NaCrSe2 (P-3m1)

The starting structure is a calculated one from the Alexandria database (agm002165778).

Method
VASP relaxed the cell in PBEsol, with PBE PAW potentials (Na_pv, Cr_pv, Se), a 500 eV cutoff, Gaussian smearing of 0.02 eV. That geometry also served for the hybrid HSE06 (our DFT code) and PBEsol+U+SOC (VASP; U = 3.7 eV on Cr d).

Computing times, on virtual CPUs of a shared AMD EPYC server
Method | k-points | One run
PBEsol (VASP) | 9×9×4 | not given
PBEsol+U+SOC (VASP) | 9×9×4 | not given
MGGAC (VASP) | 9×9×4 | not given
r2SCAN (our DFT code) | 9×9×4 | 34 s on 1 CPU
HSE06 (our DFT code) | 5×5×2 | 43 s on 1 CPU
HISS (our DFT code) | 5×5×2 | 49 s on 1 CPU
RPA@r2SCAN (VASP) | n/a | not given
PBEsol+DMFT (w2dynamics) | 14×14×6 | not given
One run is the wall time to compute the 4-atom cell from scratch, at fixed geometry with those k-points, plus any analysis of its bands, orbitals and charges, which differs between methods. The RPA's time for a cell covers about twenty starts of its program, on the primitive cell and several k-meshes, which count as one run. DMFT's k-points and times are for primitive cells, which can have fewer atoms, and one run covers its bands and all the iterations of its loop.

Bulk NaCrSe2 was computed with parallel spins. At its relaxed geometry under PBEsol, the lower of two antiparallel starts ends within 15 meV per magnetic atom, so the true order is left open.

Properties
Property | Method and value
Band gap (eV) | PBEsol gives 0.73, HSE06 gives 1.52, PBEsol+U+SOC gives 0.38
Formation energy (eV/atom) | PBEsol gives −0.769
Spin moment per atom (μB) | PBEsol gives 0.75, HSE06 gives 0.75, PBEsol+U+SOC gives 0.75
Volume per atom (Å³) | PBEsol gives 20.27

In PBEsol the valence edge is mainly Cr d and Se p; the conduction edge is mainly Cr d. r2SCAN in our DFT code disagrees on the formation energy, giving −1.105 eV/atom. Dynamical mean-field theory (PBEsol+DMFT in w2dynamics; U = 4.5 eV and J = 0.7 eV on Cr d; a static U of 3 eV on Se p) describes the paramagnet at 600 K. Such results depend on U and J, and a gap is typically 0.6 eV off. The paramagnet is an insulator, whose states are 53% Cr d just below the gap and 56% just above. It has a gap of about 1.2 eV and unscreened d moments of up to 3.2 μB.

Stability
At 0 K, PBEsol finds no imaginary vibration at the zone centre. The RPA's numerical error is about 5 meV per atom in a crystal with a clear gap and 15 in one without (40 in a magnetic metal), or at times three times that, so it doesn't resolve smaller differences. Its formation energies count from magnetic elements whose own energies can be 0.1 to 0.2 eV per atom off. In RPA@r2SCAN (VASP), at the PBEsol geometry and so with some strain energy, this crystal's formation energy from the elements is −1.054 eV/atom.

Structure
The crystal is trigonal (P-3m1). Its primitive cell in extended XYZ format, in Å:
4
Lattice="3.7069 0 0 -1.8535 3.2103 0 0 0 6.8127" pbc="T T T"
Na 0 0 0
Cr 0 0 3.406
Se 0 2.14 2.061
Se 1.853 1.07 4.752